Relaxed structures: Mg2PbZnTe4

A uniaxial stress strained Mg2PbZnTe4 along [100]. Positive strain is tensile. Indices refer to the conventional cell of the ordered crystal (Pm). The atoms and the rest of the lattice relaxed, so that the only stress is the imposed one.

Mg2PbZnTe4 (Pm), relaxed in r2SCAN (VASP):
{"group": "Pm", "cell": {"a": 7.613, "b": 4.533, "c": 8.703, "beta": 114.8}, "sites": [["Mg", "1a", 0.7397, 0, 0.2617], ["Mg", "1b", 0.7727, 0.5, 0.746], ["Pb", "1a", 0.338, 0, 0.7902], ["Te", "1a", 0.34, 0, 0.1637], ["Te", "1a", 0.8992, 0, 0.6265], ["Te", "1b", 0.3715, 0.5, 0.5718], ["Te", "1b", 0.8269, 0.5, 0.1025], ["Zn", "1b", 0.2121, 0.5, 0.2377]]}

Mg2PbZnTe4 (Pm), +0.5% uniaxial strain along [100], relaxed in r2SCAN (VASP):
{"group": "Pm", "cell": {"a": 7.652, "b": 4.525, "c": 8.709, "beta": 114.95}, "sites": [["Mg", "1a", 0.7395, 0, 0.2613], ["Mg", "1b", 0.772, 0.5, 0.746], ["Pb", "1a", 0.3358, 0, 0.7896], ["Te", "1a", 0.3411, 0, 0.1641], ["Te", "1a", 0.8985, 0, 0.6262], ["Te", "1b", 0.372, 0.5, 0.5721], ["Te", "1b", 0.8286, 0.5, 0.1031], ["Zn", "1b", 0.2126, 0.5, 0.2376]]}

Mg2PbZnTe4 (Pm), +0.5% uniaxial strain along [100], relaxed in PBEsol (VASP):
{"group": "Pm", "cell": {"a": 7.523, "b": 4.487, "c": 8.646, "beta": 115.6}, "sites": [["Mg", "1a", 0.4716, 0, 0.7345], ["Mg", "1b", 0.033, 0.5, 0.2547], ["Pb", "1a", 0.5604, 0, 0.2003], ["Te", "1a", 0.1708, 0, 0.8419], ["Te", "1a", 0.281, 0, 0.3688], ["Te", "1b", 0.7157, 0.5, 0.9034], ["Te", "1b", 0.7988, 0.5, 0.4302], ["Zn", "1b", 0.9688, 0.5, 0.7662]]}

Mg2PbZnTe4 (Pm), +1% uniaxial strain along [100], relaxed in r2SCAN (VASP):
{"group": "Pm", "cell": {"a": 7.69, "b": 4.518, "c": 8.714, "beta": 115.07}, "sites": [["Mg", "1a", 0.7397, 0, 0.261], ["Mg", "1b", 0.7709, 0.5, 0.7461], ["Pb", "1a", 0.333, 0, 0.7887], ["Te", "1a", 0.3426, 0, 0.1645], ["Te", "1a", 0.8973, 0, 0.626], ["Te", "1b", 0.3722, 0.5, 0.5723], ["Te", "1b", 0.8306, 0.5, 0.1039], ["Zn", "1b", 0.2136, 0.5, 0.2375]]}

Mg2PbZnTe4 (Pm), +1% uniaxial strain along [100], relaxed in PBEsol (VASP):
{"group": "Pm", "cell": {"a": 7.561, "b": 4.479, "c": 8.645, "beta": 115.67}, "sites": [["Mg", "1a", 0.4716, 0, 0.7351], ["Mg", "1b", 0.0328, 0.5, 0.2548], ["Pb", "1a", 0.5591, 0, 0.2005], ["Te", "1a", 0.171, 0, 0.8415], ["Te", "1a", 0.281, 0, 0.3692], ["Te", "1b", 0.7166, 0.5, 0.903], ["Te", "1b", 0.7991, 0.5, 0.4298], ["Zn", "1b", 0.9688, 0.5, 0.766]]}

Mg2PbZnTe4 (Pm), +1.5% uniaxial strain along [100], relaxed in r2SCAN (VASP):
{"group": "Pm", "cell": {"a": 7.728, "b": 4.512, "c": 8.717, "beta": 115.15}, "sites": [["Mg", "1a", 0.7399, 0, 0.2606], ["Mg", "1b", 0.7698, 0.5, 0.7462], ["Pb", "1a", 0.3298, 0, 0.7876], ["Te", "1a", 0.3443, 0, 0.165], ["Te", "1a", 0.8959, 0, 0.6257], ["Te", "1b", 0.3725, 0.5, 0.5726], ["Te", "1b", 0.8329, 0.5, 0.1047], ["Zn", "1b", 0.2148, 0.5, 0.2375]]}

Mg2PbZnTe4 (Pm), +1.5% uniaxial strain along [100], relaxed in PBEsol (VASP):
{"group": "Pm", "cell": {"a": 7.598, "b": 4.47, "c": 8.645, "beta": 115.74}, "sites": [["Mg", "1a", 0.4716, 0, 0.7358], ["Mg", "1b", 0.0326, 0.5, 0.255], ["Pb", "1a", 0.5577, 0, 0.2008], ["Te", "1a", 0.1712, 0, 0.8411], ["Te", "1a", 0.281, 0, 0.3695], ["Te", "1b", 0.7176, 0.5, 0.9027], ["Te", "1b", 0.7994, 0.5, 0.4294], ["Zn", "1b", 0.9689, 0.5, 0.7658]]}

Mg2PbZnTe4 (Pm), +1.5% uniaxial strain along [100], other dimensions held, relaxed in r2SCAN (VASP):
{"group": "Pm", "cell": {"a": 7.728, "b": 4.533, "c": 8.726, "beta": 115.13}, "sites": [["Mg", "1a", 0.74, 0, 0.26], ["Mg", "1b", 0.7699, 0.5, 0.7461], ["Pb", "1a", 0.3289, 0, 0.7871], ["Te", "1a", 0.3442, 0, 0.165], ["Te", "1a", 0.895, 0, 0.6254], ["Te", "1b", 0.3725, 0.5, 0.5732], ["Te", "1b", 0.8336, 0.5, 0.1051], ["Zn", "1b", 0.2159, 0.5, 0.2383]]}

Mg2PbZnTe4 (Pm), +1.5% uniaxial strain along [100], other dimensions held, relaxed in PBEsol (VASP):
{"group": "Pm", "cell": {"a": 7.598, "b": 4.497, "c": 8.671, "beta": 115.88}, "sites": [["Mg", "1a", 0.4729, 0, 0.7366], ["Mg", "1b", 0.0321, 0.5, 0.2551], ["Pb", "1a", 0.5565, 0, 0.2022], ["Te", "1a", 0.1714, 0, 0.8402], ["Te", "1a", 0.2798, 0, 0.37], ["Te", "1b", 0.7186, 0.5, 0.9018], ["Te", "1b", 0.7988, 0.5, 0.4289], ["Zn", "1b", 0.9699, 0.5, 0.7652]]}
